Relaxed structures: EuRhSi3

One point defect at a time was put into EuRhSi3: Si vacancy (5-fold site); Si vacancy (4-fold site); Eu vacancy. The perfect cell has 25 atoms. Its lattice was held, and the atoms relaxed.

A neutral Si vacancy (5-fold site) in EuRhSi3 (I4mm), 25-atom cell, spin-polarized, relaxed in PBEsol:
{"group": "I4", "cell": {"a": 9.308, "c": 9.817}, "sites": [["Eu", "2a", 0, 0, 0.9989], ["Eu", "8c", 0.0984, 0.7005, 0.4982], ["Rh", "2a", 0, 0, 0.652], ["Rh", "8c", 0.0989, 0.7026, 0.1523], ["Si", "4b", 0, 0.5, 0.2605], ["Si", "8c", 0.0985, 0.7009, 0.9138], ["Si", "8c", 0.1028, 0.198, 0.7587], ["Si", "8c", 0.1062, 0.2123, 0.2621]]}

A neutral Si vacancy (4-fold site) in EuRhSi3 (I4mm), 25-atom cell, spin-polarized, relaxed in PBEsol:
24
Lattice="6.2441 2.0814 -4.9084 6.2441 2.0814 4.9084 2.0814 -6.2441 -4.9084" pbc="T T T"
Si 6.244 -4.163 -7.493
Si 8.296 -2.096 -7.464
Eu 10.415 -2.062 -4.901
Eu 6.243 -2.04 -4.89
Eu 6.236 2.062 -4.901
Si 4.122 -4.175 -4.004
Si 8.325 0 -4.042
Si 4.176 -2.105 -2.586
Si 8.338 -2.109 -2.551
Si 8.312 2.109 -2.551
Si 6.221 -0.039 -2.545
Si 10.43 0.039 -2.545
Rh 2.081 -2.081 -1.502
Rh 6.248 -2.136 -1.518
Rh 10.433 -2.056 -1.454
Rh 6.218 2.056 -1.454
Rh 10.403 2.136 -1.518
Eu 4.164 -0.042 0.019
Eu 8.325 0 -0.013
Si 6.266 -2.075 0.818
Si 10.385 2.075 0.818
Si 6.285 2.094 0.904
Si 6.231 0.023 2.322
Si 8.355 2.096 2.353

A neutral Eu vacancy in EuRhSi3 (I4mm), 25-atom cell, spin-polarized, relaxed in PBEsol:
{"group": "I4", "cell": {"a": 9.308, "c": 9.817}, "sites": [["Eu", "8c", 0.1002, 0.6995, 0.4975], ["Rh", "2a", 0, 0, 0.6479], ["Rh", "8c", 0.1022, 0.6984, 0.152], ["Si", "2a", 0, 0, 0.4094], ["Si", "4b", 0, 0.5, 0.2619], ["Si", "8c", 0.0983, 0.7066, 0.9144], ["Si", "8c", 0.0986, 0.1971, 0.7646], ["Si", "8c", 0.0995, 0.2013, 0.258]]}
